Relaxed structures: Be12Pd

One point defect at a time was put into Be12Pd: Be vacancy (site 2 of 3); Pd vacancy; H interstitial. The perfect cell has 52 atoms. Its lattice was held, and the atoms relaxed.

Be12Pd (I4/mmm), relaxed in r2SCAN+SOC:
{"group": "I4/mmm", "cell": {"a": 7.257, "c": 4.18}, "sites": [["Be", "8f", 0.25, 0.25, 0.25], ["Be", "8i", 0, 0.3483, 0], ["Be", "8j", 0, 0.2243, 0.5], ["Pd", "2a", 0, 0, 0]]}

A neutral Be vacancy (site 2 of 3) in Be12Pd (I4/mmm), 52-atom cell, relaxed in r2SCAN:
{"group": "Fmm2", "cell": {"a": 8.364, "b": 14.512, "c": 14.512}, "sites": [["Be", "4a", 0, 0, 0.1748], ["Be", "4a", 0, 0, 0.3245], ["Be", "4a", 0, 0, 0.6962], ["Be", "8b", 0.25, 0.25, 0.0752], ["Be", "8b", 0.25, 0.25, 0.4242], ["Be", "8c", 0, 0.1404, 0.2494], ["Be", "8c", 0, 0.1468, 0.7497], ["Be", "8c", 0, 0.1741, 0.9986], ["Be", "8c", 0, 0.1742, 0.5], ["Be", "8c", 0, 0.2497, 0.863], ["Be", "8c", 0, 0.25, 0.636], ["Be", "8d", 0.2472, 0, 0.8873], ["Be", "8d", 0.248, 0, 0.6125], ["Be", "16e", 0.1242, 0.1243, 0.6258], ["Be", "16e", 0.1243, 0.1248, 0.8734], ["Be", "16e", 0.125, 0.1245, 0.1245], ["Be", "16e", 0.1255, 0.1244, 0.3743], ["Be", "16e", 0.2477, 0.0763, 0.2495], ["Be", "16e", 0.2492, 0.1094, 0.9993], ["Pd", "4a", 0, 0, 0.0042], ["Pd", "4a", 0, 0, 0.4976], ["Pd", "8b", 0.25, 0.25, 0.2487]]}

A neutral Be vacancy (site 2 of 3) in Be12Pd (I4/mmm), 52-atom cell, relaxed in PBEsol:
{"group": "Fmm2", "cell": {"a": 8.336, "b": 14.453, "c": 14.453}, "sites": [["Be", "4a", 0, 0, 0.301], ["Be", "4a", 0, 0, 0.6754], ["Be", "4a", 0, 0, 0.8255], ["Be", "8b", 0.25, 0.25, 0.076], ["Be", "8b", 0.25, 0.25, 0.4247], ["Be", "8c", 0, 0.1405, 0.7507], ["Be", "8c", 0, 0.1474, 0.2504], ["Be", "8c", 0, 0.174, 0.5], ["Be", "8c", 0, 0.174, 0.0014], ["Be", "8c", 0, 0.2497, 0.1369], ["Be", "8c", 0, 0.25, 0.3643], ["Be", "8d", 0.247, 0, 0.1128], ["Be", "8d", 0.2477, 0, 0.3874], ["Be", "16e", 0.1241, 0.1242, 0.3743], ["Be", "16e", 0.1242, 0.1246, 0.1265], ["Be", "16e", 0.1251, 0.1244, 0.8755], ["Be", "16e", 0.1256, 0.1244, 0.6258], ["Be", "16e", 0.2478, 0.0764, 0.7506], ["Be", "16e", 0.2494, 0.1093, 0.0007], ["Pd", "4a", 0, 0, 0.5028], ["Pd", "4a", 0, 0, 0.9961], ["Pd", "8b", 0.25, 0.25, 0.2513]]}

A neutral Be vacancy (site 2 of 3) in Be12Pd (I4/mmm), 52-atom cell, relaxed in r2SCAN+SOC:
{"group": "Fmm2", "cell": {"a": 8.359, "b": 14.514, "c": 14.514}, "sites": [["Be", "4a", 0, 0, 0.1748], ["Be", "4a", 0, 0, 0.3245], ["Be", "4a", 0, 0, 0.6962], ["Be", "8b", 0.25, 0.25, 0.0752], ["Be", "8b", 0.25, 0.25, 0.4242], ["Be", "8c", 0, 0.1404, 0.2494], ["Be", "8c", 0, 0.1468, 0.7497], ["Be", "8c", 0, 0.174, 0.9986], ["Be", "8c", 0, 0.1741, 0.5], ["Be", "8c", 0, 0.2497, 0.8629], ["Be", "8c", 0, 0.25, 0.6361], ["Be", "8d", 0.2472, 0, 0.8873], ["Be", "8d", 0.2479, 0, 0.6125], ["Be", "16e", 0.1242, 0.1243, 0.6257], ["Be", "16e", 0.1243, 0.1249, 0.8734], ["Be", "16e", 0.125, 0.1244, 0.1245], ["Be", "16e", 0.1255, 0.1244, 0.3743], ["Be", "16e", 0.2477, 0.0763, 0.2495], ["Be", "16e", 0.2493, 0.1094, 0.9993], ["Pd", "4a", 0, 0, 0.0042], ["Pd", "4a", 0, 0, 0.4976], ["Pd", "8b", 0.25, 0.25, 0.2487]]}

A neutral Pd vacancy in Be12Pd (I4/mmm), 52-atom cell, relaxed in r2SCAN:
{"group": "I4/mmm", "cell": {"a": 10.261, "c": 8.364}, "sites": [["Be", "8h", 0.1712, 0.1712, 0], ["Be", "8h", 0.1759, 0.1759, 0.5], ["Be", "16k", 0.1739, 0.3261, 0.25], ["Be", "16l", 0.1116, 0.3881, 0], ["Be", "16m", 0.1124, 0.1124, 0.25], ["Be", "16n", 0, 0.2496, 0.1253], ["Be", "16n", 0, 0.2501, 0.375], ["Pd", "2b", 0, 0, 0.5], ["Pd", "4d", 0, 0.5, 0.25]]}

A neutral Pd vacancy in Be12Pd (I4/mmm), 52-atom cell, relaxed in PBEsol:
{"group": "I4/mmm", "cell": {"a": 10.22, "c": 8.336}, "sites": [["Be", "8h", 0.1708, 0.1708, 0], ["Be", "8h", 0.1757, 0.1757, 0.5], ["Be", "16k", 0.1737, 0.3263, 0.25], ["Be", "16l", 0.1116, 0.388, 0], ["Be", "16m", 0.1124, 0.1124, 0.2501], ["Be", "16n", 0, 0.2498, 0.1254], ["Be", "16n", 0, 0.2501, 0.3751], ["Pd", "2b", 0, 0, 0.5], ["Pd", "4d", 0, 0.5, 0.25]]}

A neutral Pd vacancy in Be12Pd (I4/mmm), 52-atom cell, relaxed in r2SCAN+SOC:
{"group": "I4/mmm", "cell": {"a": 10.263, "c": 8.359}, "sites": [["Be", "8h", 0.1712, 0.1712, 0], ["Be", "8h", 0.1759, 0.1759, 0.5], ["Be", "16k", 0.1739, 0.3261, 0.25], ["Be", "16l", 0.1116, 0.3881, 0], ["Be", "16m", 0.1124, 0.1124, 0.25], ["Be", "16n", 0, 0.2497, 0.1253], ["Be", "16n", 0, 0.2501, 0.375], ["Pd", "2b", 0, 0, 0.5], ["Pd", "4d", 0, 0.5, 0.25]]}

A neutral H interstitial in Be12Pd (I4/mmm), 52-atom cell, relaxed in r2SCAN:
53
Lattice="0 0 -8.3639 0 -7.2559 4.182 -7.2559 0 -4.182" pbc="T T T"
Be -7.225 -1.644 -10.489
Be -5.41 -1.799 -9.42
Be -5.317 -3.628 -8.383
Be -3.612 -2.025 -8.37
Be -4.693 0 -8.343
H -6.703 -3.628 -7.919
Be -5.413 -5.45 -7.305
Be -5.413 -1.806 -7.305
Be -1.789 -1.803 -7.343
Be -5.612 -7.255 -6.275
Be -3.602 -6.16 -6.282
Be -7.23 -5.604 -6.272
Pd -3.607 -3.628 -6.278
Be -1.05 -3.628 -6.322
Be -7.23 -1.652 -6.272
Be -3.602 -1.096 -6.282
Be -5.612 -0.001 -6.275
Be -6.145 -3.628 -6.05
Be -1.803 -5.433 -5.262
Be -1.803 -1.823 -5.262
Be -5.415 -5.453 -5.216
Be -5.415 -1.803 -5.216
Be -0.001 -4.765 -4.314
Be -0.001 -2.49 -4.314
Pd -7.227 -7.207 -4.19
Be -2.489 -7.249 -4.216
Be -3.591 -5.256 -4.19
Be -7.221 -4.709 -4.179
Be -1.96 -3.628 -4.195
Be -7.221 -2.547 -4.179
Be -3.591 -2 -4.19
Pd -7.227 -0.049 -4.19
Be -4.693 0 -4.161
Be -2.489 -0.007 -4.216
Be -5.192 -3.628 -4.145
Be -1.766 -5.429 -3.152
Be -1.766 -1.827 -3.152
Be -5.399 -5.453 -3.139
Be -5.399 -1.803 -3.139
Be -1.579 -7.252 -2.109
Be -3.594 -6.151 -2.101
Be -7.225 -5.612 -2.125
Be -6.121 -3.628 -2.149
Pd -3.593 -3.628 -2.116
Be -3.594 -1.105 -2.101
Be -1.579 -0.004 -2.109
Be -1.076 -3.628 -2.013
Be -5.41 -5.457 -1.056
Be -1.797 -5.44 -1.056
Be -1.797 -1.816 -1.056
Be -3.612 -5.231 -0.006
Be -1.977 -3.628 0.005
Be -1.789 -5.453 1.021

A neutral H interstitial in Be12Pd (I4/mmm), 52-atom cell, relaxed in PBEsol:
53
Lattice="0 0 -8.3358 0 -7.2264 4.1679 -7.2264 0 -4.1679" pbc="T T T"
Be -7.196 -1.635 -10.456
Be -5.389 -1.79 -9.389
Be -5.281 -3.613 -8.36
Be -3.597 -2.013 -8.343
Be -4.677 0 -8.32
H -6.659 -3.613 -7.834
Be -5.392 -5.427 -7.283
Be -5.392 -1.799 -7.283
Be -1.784 -1.797 -7.318
Be -5.586 -7.225 -6.257
Be -3.588 -6.133 -6.261
Be -7.202 -5.584 -6.252
Pd -3.595 -3.613 -6.264
Be -1.049 -3.613 -6.296
Be -7.202 -1.643 -6.252
Be -3.588 -1.093 -6.261
Be -5.586 -0.001 -6.257
Be -6.12 -3.613 -6.025
Be -5.393 -5.43 -5.2
Be -1.795 -5.413 -5.244
Be -5.393 -1.796 -5.2
Be -1.795 -1.813 -5.244
Be 0.001 -4.743 -4.305
Be 0.001 -2.483 -4.305
Pd -7.198 -7.186 -4.177
Be -2.478 -7.219 -4.199
Be -3.577 -5.235 -4.177
Be -7.193 -4.693 -4.166
Be -1.948 -3.613 -4.182
Be -7.193 -2.533 -4.166
Be -3.577 -1.992 -4.177
Pd -7.198 -0.04 -4.177
Be -4.677 0 -4.152
Be -2.478 -0.007 -4.199
Be -5.174 -3.613 -4.129
Be -5.379 -5.431 -3.13
Be -1.76 -5.407 -3.142
Be -5.379 -1.795 -3.13
Be -1.76 -1.82 -3.142
Be -1.577 -7.222 -2.103
Be -3.58 -6.124 -2.095
Be -7.196 -5.592 -2.12
Be -6.095 -3.613 -2.132
Pd -3.577 -3.613 -2.113
Be -3.58 -1.103 -2.095
Be -1.577 -0.004 -2.103
Be -1.074 -3.613 -2.01
Be -5.389 -5.436 -1.053
Be -1.79 -5.418 -1.053
Be -1.79 -1.809 -1.053
Be -3.597 -5.213 -0.007
Be -1.969 -3.613 0.004
Be -1.784 -5.43 1.018

A neutral H interstitial in Be12Pd (I4/mmm), 52-atom cell, relaxed in r2SCAN+SOC:
53
Lattice="0 0 -8.3595 0 -7.2569 4.1797 -7.2569 0 -4.1797" pbc="T T T"
Be -7.226 -1.644 -10.483
Be -5.612 0.001 -10.451
Be -5.411 -1.799 -9.415
Be -5.317 -3.628 -8.378
Be -3.612 -2.026 -8.365
Be -4.694 0 -8.34
H -6.704 -3.628 -7.916
Be -5.414 -5.452 -7.302
Be -5.414 -1.805 -7.302
Be -1.79 -1.804 -7.339
Be -3.602 -6.161 -6.279
Be -7.231 -5.605 -6.269
Pd -3.606 -3.628 -6.276
Be -1.05 -3.628 -6.317
Be -7.231 -1.652 -6.269
Be -3.602 -1.096 -6.279
Be -5.612 -0.001 -6.271
Be -6.145 -3.628 -6.048
Be -1.803 -5.434 -5.259
Be -1.803 -1.823 -5.259
Be -5.416 -5.453 -5.213
Be -5.416 -1.804 -5.213
Be -0.001 -4.767 -4.311
Be -0.001 -2.49 -4.311
Pd -7.228 -7.209 -4.187
Be -2.489 -7.25 -4.212
Be -3.592 -5.257 -4.188
Be -7.222 -4.709 -4.177
Be -1.961 -3.628 -4.193
Be -7.222 -2.547 -4.177
Be -3.592 -2 -4.188
Pd -7.228 -0.048 -4.187
Be -4.694 0 -4.16
Be -2.489 -0.007 -4.212
Be -5.193 -3.628 -4.143
Be -5.4 -5.454 -3.138
Be -1.767 -5.429 -3.149
Be -5.4 -1.803 -3.138
Be -1.767 -1.828 -3.149
Be -1.58 -7.253 -2.108
Be -3.595 -6.151 -2.099
Be -7.226 -5.613 -2.124
Be -6.121 -3.628 -2.148
Pd -3.593 -3.628 -2.116
Be -3.595 -1.106 -2.099
Be -1.58 -0.004 -2.108
Be -1.076 -3.628 -2.012
Be -5.411 -5.458 -1.055
Be -1.797 -5.44 -1.055
Be -1.797 -1.816 -1.055
Be -3.612 -5.231 -0.006
Be -1.978 -3.628 0.005
Be -1.79 -5.453 1.021
